Relaxed structures: Co4AgCu

In Co4AgCu, every Co atom was replaced by Ni, Rh or Ir. Each began in the structure of Co4AgCu, and the atoms and the lattice relaxed within its symmetry.

Co4AgCu (Amm2), spin-polarized, relaxed in PBEsol:
{"group": "Amm2", "cell": {"a": 4.091, "b": 7.78, "c": 4.397}, "sites": [["Ag", "2b", 0.5, 0, 0.6649], ["Co", "4d", 0, 0.1812, 0.4871], ["Co", "4e", 0.5, 0.1705, 0.1696], ["Cu", "2a", 0, 0, 0.0218]]}

Co4AgCu (Amm2), spin-polarized, relaxed in HSE06:
{"group": "Amm2", "cell": {"a": 4.276, "b": 8.021, "c": 4.655}, "sites": [["Ag", "2b", 0.5, 0, 0.3249], ["Co", "4d", 0, 0.1862, 0.5212], ["Co", "4e", 0.5, 0.1685, 0.8186], ["Cu", "2a", 0, 0, 0.9954]]}

Co4AgCu (Amm2), spin-polarized, relaxed in HISS:
{"group": "Amm2", "cell": {"a": 4.349, "b": 7.923, "c": 4.772}, "sites": [["Ag", "2b", 0.5, 0, 0.3229], ["Co", "4d", 0, 0.1804, 0.5214], ["Co", "4e", 0.5, 0.1642, 0.8179], ["Cu", "2a", 0, 0, 0.9983]]}

Ni4AgCu (Amm2), spin-polarized, relaxed in PBEsol:
{"group": "Amm2", "cell": {"a": 4.116, "b": 7.737, "c": 4.379}, "sites": [["Ag", "2b", 0.5, 0, 0.6628], ["Cu", "2a", 0, 0, 0.0232], ["Ni", "4d", 0, 0.181, 0.4915], ["Ni", "4e", 0.5, 0.1698, 0.1655]]}

Ni4AgCu (Amm2), spin-polarized, relaxed in HSE06 (doubtful):
{"group": "Amm2", "cell": {"a": 4.214, "b": 8.128, "c": 4.573}, "sites": [["Ag", "2b", 0.5, 0, 0.6641], ["Cu", "2a", 0, 0, 0.0262], ["Ni", "4d", 0, 0.1758, 0.4899], ["Ni", "4e", 0.5, 0.1687, 0.165]]}

Ni4AgCu (Amm2), spin-polarized, relaxed in HISS (doubtful):
{"group": "Amm2", "cell": {"a": 4.213, "b": 8.048, "c": 4.694}, "sites": [["Ag", "2b", 0.5, 0, 0.3277], ["Cu", "2a", 0, 0, 0.9795], ["Ni", "4d", 0, 0.1746, 0.5182], ["Ni", "4e", 0.5, 0.1673, 0.8282]]}

Rh4AgCu (Amm2), relaxed in PBEsol:
{"group": "Amm2", "cell": {"a": 4.402, "b": 7.986, "c": 4.695}, "sites": [["Ag", "2b", 0.5, 0, 0.3253], ["Cu", "2a", 0, 0, 0.9964], ["Rh", "4d", 0, 0.1724, 0.5068], ["Rh", "4e", 0.5, 0.164, 0.8323]]}

Rh4AgCu (Amm2), relaxed in HSE06:
{"group": "Amm2", "cell": {"a": 4.449, "b": 7.964, "c": 4.722}, "sites": [["Ag", "2b", 0.5, 0, 0.3207], ["Cu", "2a", 0, 0, 0.0013], ["Rh", "4d", 0, 0.1732, 0.5096], ["Rh", "4e", 0.5, 0.1631, 0.8294]]}

Rh4AgCu (Amm2), relaxed in HISS:
{"group": "Amm2", "cell": {"a": 4.442, "b": 7.956, "c": 4.708}, "sites": [["Ag", "2b", 0.5, 0, 0.3218], ["Cu", "2a", 0, 0, 0.0005], ["Rh", "4d", 0, 0.176, 0.5082], ["Rh", "4e", 0.5, 0.162, 0.8306]]}

Ir4AgCu (Amm2), relaxed in PBEsol:
{"group": "Amm2", "cell": {"a": 4.461, "b": 8.011, "c": 4.728}, "sites": [["Ag", "2b", 0.5, 0, 0.3251], ["Cu", "2a", 0, 0, 0.9961], ["Ir", "4d", 0, 0.1738, 0.5075], ["Ir", "4e", 0.5, 0.164, 0.8319]]}

Ir4AgCu (Amm2), relaxed in HSE06:
{"group": "Amm2", "cell": {"a": 4.502, "b": 7.991, "c": 4.729}, "sites": [["Ag", "2b", 0.5, 0, 0.3223], ["Cu", "2a", 0, 0, 0.9994], ["Ir", "4d", 0, 0.1758, 0.5083], ["Ir", "4e", 0.5, 0.1628, 0.8308]]}

Ir4AgCu (Amm2), relaxed in HISS:
{"group": "Amm2", "cell": {"a": 4.505, "b": 7.94, "c": 4.705}, "sites": [["Ag", "2b", 0.5, 0, 0.3201], ["Cu", "2a", 0, 0, 0.0016], ["Ir", "4d", 0, 0.1748, 0.5098], ["Ir", "4e", 0.5, 0.1629, 0.8294]]}

Rh4AgCu (Amm2), held on the lattice of Co4AgCu, relaxed in r2SCAN:
{"group": "Amm2", "cell": {"a": 4.135, "b": 7.814, "c": 4.494}, "sites": [["Ag", "2b", 0.5, 0, 0.6744], ["Cu", "2a", 0, 0, 0.0027], ["Rh", "4d", 0, 0.1702, 0.4968], ["Rh", "4e", 0.5, 0.1636, 0.1647]]}

Rh4AgCu (Amm2), held on the lattice of Co4AgCu, relaxed in PBEsol:
{"group": "Amm2", "cell": {"a": 4.091, "b": 7.78, "c": 4.397}, "sites": [["Ag", "2b", 0.5, 0, 0.6708], ["Cu", "2a", 0, 0, 0.005], ["Rh", "4d", 0, 0.1695, 0.4997], ["Rh", "4e", 0.5, 0.1641, 0.1624]]}

Rh4AgCu (Amm2), held on the lattice of Co4AgCu, relaxed in HSE06:
{"group": "Amm2", "cell": {"a": 4.276, "b": 8.022, "c": 4.654}, "sites": [["Ag", "2b", 0.5, 0, 0.3238], ["Cu", "2a", 0, 0, 0.9983], ["Rh", "4d", 0, 0.1742, 0.5053], ["Rh", "4e", 0.5, 0.1634, 0.8337]]}

Rh4AgCu (Amm2), held on the lattice of Co4AgCu, relaxed in HISS:
{"group": "Amm2", "cell": {"a": 4.347, "b": 7.924, "c": 4.771}, "sites": [["Ag", "2b", 0.5, 0, 0.3178], ["Cu", "2a", 0, 0, 0.0031], ["Rh", "4d", 0, 0.1748, 0.5117], ["Rh", "4e", 0.5, 0.1619, 0.8279]]}
